Relaxed structures: TiO2

A uniaxial stress strained TiO2 along [010]. Positive strain is tensile. The atoms and the rest of the lattice relaxed, so that the only stress is the imposed one.

TiO2 (C2/m), +1.2% uniaxial strain along [010], relaxed in PBE (VASP):
{"group": "C2/m", "cell": {"a": 12.228, "b": 3.805, "c": 6.605, "beta": 106.87}, "sites": [["O", "4i", 0.0584, 0, 0.3697], ["O", "4i", 0.1341, 0, 0.0036], ["O", "4i", 0.1375, 0.5, 0.7056], ["O", "4i", 0.2358, 0.5, 0.3453], ["Ti", "4i", 0.101, 0, 0.7095], ["Ti", "4i", 0.1957, 0, 0.2827]]}

TiO2 (C2/m), +2.4% uniaxial strain along [010], relaxed in PBE (VASP):
{"group": "C2/m", "cell": {"a": 12.175, "b": 3.85, "c": 6.585, "beta": 106.77}, "sites": [["O", "4i", 0.0588, 0, 0.3697], ["O", "4i", 0.1353, 0, 0.0037], ["O", "4i", 0.1364, 0.5, 0.7048], ["O", "4i", 0.2358, 0.5, 0.3448], ["Ti", "4i", 0.1014, 0, 0.7091], ["Ti", "4i", 0.1973, 0, 0.2835]]}

TiO2 (C2/m), +3.6% uniaxial strain along [010], relaxed in PBE (VASP):
{"group": "C2/m", "cell": {"a": 12.128, "b": 3.895, "c": 6.566, "beta": 106.69}, "sites": [["O", "4i", 0.059, 0, 0.3697], ["O", "4i", 0.1356, 0.5, 0.7041], ["O", "4i", 0.1363, 0, 0.0039], ["O", "4i", 0.2358, 0.5, 0.3444], ["Ti", "4i", 0.1017, 0, 0.7087], ["Ti", "4i", 0.1989, 0, 0.2845]]}

TiO2 (C2/m), +3.6% uniaxial strain along [010], other dimensions held, relaxed in PBE (VASP):
{"group": "C2/m", "cell": {"a": 12.288, "b": 3.895, "c": 6.626, "beta": 107.0}, "sites": [["O", "4i", 0.0581, 0, 0.3687], ["O", "4i", 0.1367, 0, 0.0037], ["O", "4i", 0.1374, 0.5, 0.7043], ["O", "4i", 0.2364, 0.5, 0.3446], ["Ti", "4i", 0.1015, 0, 0.7086], ["Ti", "4i", 0.1979, 0, 0.2835]]}
